TiW2CN2 (Cm)

TiW2CN2 was built from NbW2CN2 (Cm; itself made from WN by substitution) by replacing Nb by Ti.

Method
r2SCAN: meta-GGA DFT, gave the structure
PBEsol: plane-wave DFT, relaxed for itself

Computing times, on virtual CPUs of a shared AMD EPYC server
Method | k-points | One run
r2SCAN | 15×15×7 | 3.2 min on 1 CPU
PBEsol | 15×15×7 | 2 min on 1 CPU
HSE06 | 12×12×6 | 82 s on 6 CPUs
HSEsol | 12×12×6 | 75 s on 6 CPUs
PBEsol+DMFT (w2dynamics) | 12×12×6 | not given
One run is the wall time to compute the 6-atom cell from scratch, at fixed geometry with those k-points, plus any analysis of its bands, orbitals and charges, which differs between methods. DMFT's k-points and times are for primitive cells, which can have fewer atoms, and one run covers its bands and all the iterations of its loop.

The formation energy's elemental references include diamond-cubic C. The plasma energy is the unscreened one, from the bands' slopes on the Fermi surface, which was sampled on a fine grid of its own, and not on the k-mesh. It is not the plasmon's energy, which is shifted by transitions between bands. Among metals that have been measured, Drude fits to optical data mostly come within 10% of such values for simple and noble metals. They are up to about 40% lower for transition metals and their compounds, and lower still for strongly correlated ones. The mean over directions is a root mean square. Spin-orbit coupling can matter with W: in tests on metals with 5d elements, it lowered the plasma energy by 5% typically and 17% at most. The product ρλ of resistivity and mean free path follows from the Fermi surface alone, which was sampled on a fine grid of its own, and not on the k-mesh. It assumes one mean free path λ for all electrons, and gives neither ρ nor λ by itself. The smaller it is, the less resistivity a thin film's or wire's surfaces add. As a guide to real films it is rough: among metals that have been measured, fits to resistivity against thickness match it for some, and are larger for most, at times tenfold. The mean over directions is a harmonic one. Spin-orbit coupling can matter with W: in tests on W and Pt, it raised ρλ by 10 to 25%.

Structure
The crystal is monoclinic (Cm). Its primitive cell in extended XYZ format, in Å:
6
Lattice="3.7492 -1.4367 -0.0716 3.7492 1.4367 -0.0716 -1.1166 0 5.6085" pbc="T T T"
C 1.045 0 3.108
N 3.157 0 4.889
N 6.441 0 1.114
Ti 1.062 0 0.922
W 5.323 0 4.559
W 3.181 0 2.716

Stability
At 0 K, r2SCAN finds no imaginary vibration in a supercell of 300 atoms.

Properties
Property | r2SCAN | PBEsol
Formation energy (eV/atom) | −0.855 | −0.883
Volume per atom (Å³) | 10.03 | 9.89
Drude plasma energy (mean over directions), in eV | 1.59 | 1.67
Resistivity times mean free path, ρλ (mean over directions), in 10⁻¹⁶ Ω m² | 81.8 | 70.8

It has no band gap in r2SCAN, and the states at the Fermi level are mainly W d and Ti d. It has none in HSE06 or HSEsol either. Dynamical mean-field theory (PBEsol+DMFT in w2dynamics; U = 4.6 eV and J = 0.57 eV on Ti d; a static U of 6 eV on N p) describes the paramagnet at 600 K. Such results depend on U and J, and some true Mott insulators stay metals. The paramagnet is a Fermi liquid. It has a mass enhancement of 1.1 and no large unscreened d moment.